Relaxed structures: CaCdF4

Films of CaCdF4 with (11-20) faces were cut to different thicknesses. Each has the bulk's composition, and bare surfaces. Indices refer to the conventional cell of the ordered crystal (R-3m). On the cubic axes of the simpler crystal in which Ca and Cd aren't told apart, (11-20) is of the type {110}. The in-plane lattice was held at the bulk's, and all atoms relaxed.

CaCdF4 (R-3m), relaxed in PBEsol (GPAW):
{"group": "R-3m", "cell": {"a": 3.814, "c": 18.775}, "sites": [["Ca", "3b", 0, 0, 0.5], ["Cd", "3a", 0, 0, 0], ["F", "6c", 0, 0, 0.1245], ["F", "6c", 0, 0, 0.3747]]}

The (11-20) surface of CaCdF4 (R-3m), 3.8 Å film, relaxed in PBEsol (GPAW):
12
Lattice="6.6334 -0.0004 0 -2.1927 6.2318 0 0 0 14.9108" pbc="T T F"
F 5.484 0.897 6.362
F -1.043 5.335 6.362
F 3.415 2.334 6.522
F 1.025 3.898 6.522
Ca 3.317 0 6.715
Cd -1.096 3.116 6.857
Cd 0 0 8.054
Ca 2.22 3.116 8.196
F 2.122 0.782 8.389
F 2.319 5.449 8.389
F 0.053 2.219 8.549
F 4.387 4.013 8.549

The (11-20) surface of CaCdF4 (R-3m), 5.7 Å film, relaxed in PBEsol (GPAW):
18
Lattice="6.6334 -0.0004 0 -2.1927 6.2318 0 0 0 16.8217" pbc="T T F"
F 5.496 0.836 6.507
F 3.417 2.326 6.48
F 1.024 3.905 6.48
F -1.055 5.395 6.507
Ca 3.317 0 6.607
Cd -1.096 3.116 6.639
Cd 0 0 8.411
F 2.231 0.787 8.411
F 0.058 2.301 8.411
Ca 2.22 3.116 8.411
F 4.383 3.93 8.411
F 2.209 5.444 8.411
Ca 3.317 0 10.215
Cd -1.096 3.116 10.182
F 5.496 0.836 10.314
F 3.417 2.326 10.342
F 1.024 3.905 10.342
F -1.055 5.395 10.314

The (11-20) surface of CaCdF4 (R-3m), 7.6 Å film, relaxed in PBEsol (GPAW):
24
Lattice="6.6334 -0.0004 0 -2.1927 6.2318 0 0 0 18.7325" pbc="T T F"
F 5.508 0.855 6.484
F 3.423 2.333 6.464
F 1.018 3.898 6.464
F -1.067 5.376 6.484
Ca 3.317 0 6.642
Cd -1.096 3.116 6.721
Cd 0 0 8.287
Ca 2.22 3.116 8.296
F 2.221 0.793 8.403
F 2.219 5.438 8.403
F 0.039 2.335 8.506
F 4.402 3.896 8.506
F 5.498 0.781 10.226
F -1.057 5.451 10.226
F 3.316 2.322 10.33
F 1.125 3.909 10.33
Ca 3.317 0 10.436
Cd -1.096 3.116 10.445
Cd 0 0 12.012
Ca 2.22 3.116 12.09
F 0.029 2.26 12.249
F 4.411 3.971 12.249
F 2.114 0.782 12.268
F 2.326 5.449 12.268
